Relaxed structures: Au3In

Films of Au3In with (100) faces were cut to different thicknesses. Each has the bulk's composition, and bare surfaces. The in-plane lattice was held at the bulk's, and all atoms relaxed.

Au3In (I4/mmm), relaxed in PBEsol (VASP):
{"group": "I4/mmm", "cell": {"a": 4.118, "c": 8.436}, "sites": [["Au", "2a", 0, 0, 0], ["Au", "4d", 0, 0.5, 0.25], ["In", "2b", 0, 0, 0.5]]}

The (100) surface of Au3In (I4/mmm), 4.1 Å film, relaxed in PBEsol (VASP):
8
Lattice="4.1185 0 0 0 8.436 0 0 0 15.0662" pbc="T T F"
In 2.059 0 6.252
Au 0 2.35 6.616
Au 2.059 4.218 6.612
Au 0 6.086 6.616
Au 2.059 1.868 8.45
Au 2.059 6.568 8.45
Au 0 0 8.454
In 0 4.218 8.814

The (100) surface of Au3In (I4/mmm), 6.2 Å film, relaxed in PBEsol (VASP):
12
Lattice="4.1185 0 0 0 8.436 0 0 0 17.1324" pbc="T T F"
In 2.059 0 6.304
Au 0 2.158 6.597
Au 2.059 4.218 6.635
Au 0 6.278 6.597
Au 0 0 8.566
Au 2.059 1.968 8.566
In 0 4.218 8.566
Au 2.059 6.468 8.566
Au 0 2.158 10.535
Au 2.059 4.218 10.497
Au 0 6.278 10.535
In 2.059 0 10.828

The (100) surface of Au3In (I4/mmm), 8.3 Å film, relaxed in PBEsol (VASP):
16
Lattice="4.1185 0 0 0 8.436 0 0 0 19.1987" pbc="T T F"
In 2.059 0 6.322
Au 0 2.091 6.59
Au 2.059 4.218 6.584
Au 0 6.345 6.59
In 0 4.218 8.496
Au 0 0 8.648
Au 2.059 2.003 8.597
Au 2.059 6.433 8.597
Au 0 2.215 10.602
Au 2.059 4.218 10.551
Au 0 6.221 10.602
In 2.059 0 10.702
Au 0 0 12.614
Au 2.059 2.127 12.608
Au 2.059 6.309 12.608
In 0 4.218 12.877
